Relaxed structures: Ta5CN4

Hydrostatic pressure was applied to Ta5CN4. The atoms and the lattice relaxed at each pressure.

Ta5CN4 (R-3m), unstable to distortion according to a learned potential, relaxed in r2SCAN:
{"group": "R-3m", "cell": {"a": 3.128, "c": 38.104}, "sites": [["C", "3b", 0, 0, 0.5], ["N", "6c", 0, 0, 0.0987], ["N", "6c", 0, 0, 0.3012], ["Ta", "3a", 0, 0, 0], ["Ta", "6c", 0, 0, 0.1979], ["Ta", "6c", 0, 0, 0.398]]}

Ta5CN4 (R-3m), unstable to distortion according to a learned potential, relaxed in HSE06:
{"group": "R-3m", "cell": {"a": 3.113, "c": 38.082}, "sites": [["C", "3b", 0, 0, 0.5], ["N", "6c", 0, 0, 0.0988], ["N", "6c", 0, 0, 0.3013], ["Ta", "3a", 0, 0, 0], ["Ta", "6c", 0, 0, 0.1979], ["Ta", "6c", 0, 0, 0.3981]]}

Ta5CN4 (R-3m), at 1.5 GPa, relaxed in r2SCAN:
{"group": "R-3m", "cell": {"a": 3.124, "c": 38.048}, "sites": [["C", "3b", 0, 0, 0.5], ["N", "6c", 0, 0, 0.0987], ["N", "6c", 0, 0, 0.3012], ["Ta", "3a", 0, 0, 0], ["Ta", "6c", 0, 0, 0.198], ["Ta", "6c", 0, 0, 0.398]]}

Ta5CN4 (R-3m), at 1.5 GPa, relaxed in HSE06:
{"group": "R-3m", "cell": {"a": 3.109, "c": 38.024}, "sites": [["C", "3b", 0, 0, 0.5], ["N", "6c", 0, 0, 0.0988], ["N", "6c", 0, 0, 0.3013], ["Ta", "3a", 0, 0, 0], ["Ta", "6c", 0, 0, 0.198], ["Ta", "6c", 0, 0, 0.3981]]}

Ta5CN4 (R-3m), at 3 GPa, relaxed in r2SCAN:
{"group": "R-3m", "cell": {"a": 3.119, "c": 37.994}, "sites": [["C", "3b", 0, 0, 0.5], ["N", "6c", 0, 0, 0.0987], ["N", "6c", 0, 0, 0.3011], ["Ta", "3a", 0, 0, 0], ["Ta", "6c", 0, 0, 0.198], ["Ta", "6c", 0, 0, 0.3981]]}

Ta5CN4 (R-3m), at 3 GPa, relaxed in HSE06:
{"group": "R-3m", "cell": {"a": 3.105, "c": 37.968}, "sites": [["C", "3b", 0, 0, 0.5], ["N", "6c", 0, 0, 0.0988], ["N", "6c", 0, 0, 0.3013], ["Ta", "3a", 0, 0, 0], ["Ta", "6c", 0, 0, 0.198], ["Ta", "6c", 0, 0, 0.3981]]}

Ta5CN4 (R-3m), at 4.5 GPa, relaxed in r2SCAN:
{"group": "R-3m", "cell": {"a": 3.115, "c": 37.941}, "sites": [["C", "3b", 0, 0, 0.5], ["N", "6c", 0, 0, 0.0988], ["N", "6c", 0, 0, 0.3011], ["Ta", "3a", 0, 0, 0], ["Ta", "6c", 0, 0, 0.1981], ["Ta", "6c", 0, 0, 0.3981]]}

Ta5CN4 (R-3m), at 4.5 GPa, relaxed in HSE06:
{"group": "R-3m", "cell": {"a": 3.101, "c": 37.914}, "sites": [["C", "3b", 0, 0, 0.5], ["N", "6c", 0, 0, 0.0989], ["N", "6c", 0, 0, 0.3012], ["Ta", "3a", 0, 0, 0], ["Ta", "6c", 0, 0, 0.1981], ["Ta", "6c", 0, 0, 0.3982]]}

Ta5CN4 (R-3m), at 6 GPa, relaxed in r2SCAN:
{"group": "R-3m", "cell": {"a": 3.11, "c": 37.889}, "sites": [["C", "3b", 0, 0, 0.5], ["N", "6c", 0, 0, 0.0988], ["N", "6c", 0, 0, 0.3011], ["Ta", "3a", 0, 0, 0], ["Ta", "6c", 0, 0, 0.1981], ["Ta", "6c", 0, 0, 0.3981]]}

Ta5CN4 (R-3m), at 6 GPa, relaxed in PBEsol:
{"group": "R-3m", "cell": {"a": 3.091, "c": 37.751}, "sites": [["C", "3b", 0, 0, 0.5], ["N", "6c", 0, 0, 0.099], ["N", "6c", 0, 0, 0.3008], ["Ta", "3a", 0, 0, 0], ["Ta", "6c", 0, 0, 0.1989], ["Ta", "6c", 0, 0, 0.3988]]}

Ta5CN4 (R-3m), at 6 GPa, relaxed in HSE06:
{"group": "R-3m", "cell": {"a": 3.096, "c": 37.86}, "sites": [["C", "3b", 0, 0, 0.5], ["N", "6c", 0, 0, 0.0989], ["N", "6c", 0, 0, 0.3012], ["Ta", "3a", 0, 0, 0], ["Ta", "6c", 0, 0, 0.1981], ["Ta", "6c", 0, 0, 0.3982]]}
